Relaxed structures: HfPdNi

In HfPdNi, every Pd atom was replaced by Li, Cu or Zn. Each began in the structure of HfPdNi, and the atoms and the lattice relaxed within its symmetry.

HfPdNi (I4mm), relaxed in optPBE-vdW (VASP):
{"group": "I4mm", "cell": {"a": 3.332, "c": 8.565}, "sites": [["Hf", "2a", 0, 0, 0.0003], ["Ni", "2a", 0, 0, 0.6517], ["Pd", "2a", 0, 0, 0.3264]]}

HfPdNi (I4mm), relaxed in AM05 (VASP):
{"group": "I4mm", "cell": {"a": 3.268, "c": 8.429}, "sites": [["Hf", "2a", 0, 0, 0], ["Ni", "2a", 0, 0, 0.6529], ["Pd", "2a", 0, 0, 0.3254]]}

HfPdNi (I4mm), relaxed in r2SCAN+rVV10 (our DFT code):
{"group": "I4mm", "cell": {"a": 3.277, "c": 8.493}, "sites": [["Hf", "2a", 0, 0, 0.0005], ["Ni", "2a", 0, 0, 0.6526], ["Pd", "2a", 0, 0, 0.3252]]}

HfLiNi (I4mm), relaxed in PBEsol (our DFT code):
{"group": "I4mm", "cell": {"a": 3.258, "c": 8.366}, "sites": [["Hf", "2a", 0, 0, 0.0083], ["Li", "2a", 0, 0, 0.3143], ["Ni", "2a", 0, 0, 0.6558]]}

HfLiNi (I4mm), relaxed in optPBE-vdW (VASP):
{"group": "I4mm", "cell": {"a": 3.304, "c": 8.479}, "sites": [["Hf", "2a", 0, 0, 0.0084], ["Li", "2a", 0, 0, 0.3144], ["Ni", "2a", 0, 0, 0.6555]]}

HfLiNi (I4mm), relaxed in AM05 (VASP):
{"group": "I4mm", "cell": {"a": 3.25, "c": 8.396}, "sites": [["Hf", "2a", 0, 0, 0.0087], ["Li", "2a", 0, 0, 0.314], ["Ni", "2a", 0, 0, 0.6556]]}

HfLiNi (I4mm), relaxed in r2SCAN+rVV10 (our DFT code):
{"group": "I4mm", "cell": {"a": 3.268, "c": 8.373}, "sites": [["Hf", "2a", 0, 0, 0.0083], ["Li", "2a", 0, 0, 0.3141], ["Ni", "2a", 0, 0, 0.656]]}

HfCuNi (I4mm), relaxed in PBEsol (our DFT code):
{"group": "I4mm", "cell": {"a": 3.246, "c": 8.058}, "sites": [["Cu", "2a", 0, 0, 0.3214], ["Hf", "2a", 0, 0, 0.9973], ["Ni", "2a", 0, 0, 0.6596]]}

HfCuNi (I4mm), relaxed in optPBE-vdW (VASP):
{"group": "I4mm", "cell": {"a": 3.303, "c": 8.171}, "sites": [["Cu", "2a", 0, 0, 0.3226], ["Hf", "2a", 0, 0, 0.9978], ["Ni", "2a", 0, 0, 0.6579]]}

HfCuNi (I4mm), relaxed in AM05 (VASP):
{"group": "I4mm", "cell": {"a": 3.238, "c": 8.056}, "sites": [["Cu", "2a", 0, 0, 0.3214], ["Hf", "2a", 0, 0, 0.9975], ["Ni", "2a", 0, 0, 0.6594]]}

HfCuNi (I4mm), relaxed in r2SCAN+rVV10 (our DFT code):
{"group": "I4mm", "cell": {"a": 3.247, "c": 8.08}, "sites": [["Cu", "2a", 0, 0, 0.3212], ["Hf", "2a", 0, 0, 0.9973], ["Ni", "2a", 0, 0, 0.6598]]}

HfZnNi (I4mm), relaxed in PBEsol (our DFT code):
{"group": "I4mm", "cell": {"a": 3.206, "c": 8.623}, "sites": [["Hf", "2a", 0, 0, 0.9977], ["Ni", "2a", 0, 0, 0.6697], ["Zn", "2a", 0, 0, 0.3109]]}

HfZnNi (I4mm), relaxed in optPBE-vdW (VASP):
{"group": "I4mm", "cell": {"a": 3.275, "c": 8.7}, "sites": [["Hf", "2a", 0, 0, 0.998], ["Ni", "2a", 0, 0, 0.6672], ["Zn", "2a", 0, 0, 0.3131]]}

HfZnNi (I4mm), relaxed in AM05 (VASP):
{"group": "I4mm", "cell": {"a": 3.201, "c": 8.619}, "sites": [["Hf", "2a", 0, 0, 0.9979], ["Ni", "2a", 0, 0, 0.6692], ["Zn", "2a", 0, 0, 0.3112]]}

HfZnNi (I4mm), relaxed in r2SCAN+rVV10 (our DFT code):
{"group": "I4mm", "cell": {"a": 3.223, "c": 8.575}, "sites": [["Hf", "2a", 0, 0, 0.9972], ["Ni", "2a", 0, 0, 0.6696], ["Zn", "2a", 0, 0, 0.3115]]}

HfCuNi (I4mm), held on the lattice of HfPdNi, relaxed in r2SCAN (our DFT code):
{"group": "I4mm", "cell": {"a": 3.291, "c": 8.523}, "sites": [["Cu", "2a", 0, 0, 0.3205], ["Hf", "2a", 0, 0, 0], ["Ni", "2a", 0, 0, 0.6578]]}

HfCuNi (I4mm), held on the lattice of HfPdNi, relaxed in PBEsol (our DFT code):
{"group": "I4mm", "cell": {"a": 3.277, "c": 8.444}, "sites": [["Cu", "2a", 0, 0, 0.3204], ["Hf", "2a", 0, 0, 0.9996], ["Ni", "2a", 0, 0, 0.6583]]}

HfCuNi (I4mm), held on the lattice of HfPdNi, relaxed in optPBE-vdW (VASP):
{"group": "I4mm", "cell": {"a": 3.332, "c": 8.565}, "sites": [["Cu", "2a", 0, 0, 0.322], ["Hf", "2a", 0, 0, 0.0004], ["Ni", "2a", 0, 0, 0.6559]]}

HfCuNi (I4mm), held on the lattice of HfPdNi, relaxed in AM05 (VASP):
{"group": "I4mm", "cell": {"a": 3.268, "c": 8.429}, "sites": [["Cu", "2a", 0, 0, 0.3204], ["Hf", "2a", 0, 0, 0.9997], ["Ni", "2a", 0, 0, 0.6582]]}

HfCuNi (I4mm), held on the lattice of HfPdNi, relaxed in r2SCAN+rVV10 (our DFT code):
{"group": "I4mm", "cell": {"a": 3.277, "c": 8.492}, "sites": [["Cu", "2a", 0, 0, 0.3202], ["Hf", "2a", 0, 0, 0.9997], ["Ni", "2a", 0, 0, 0.6585]]}
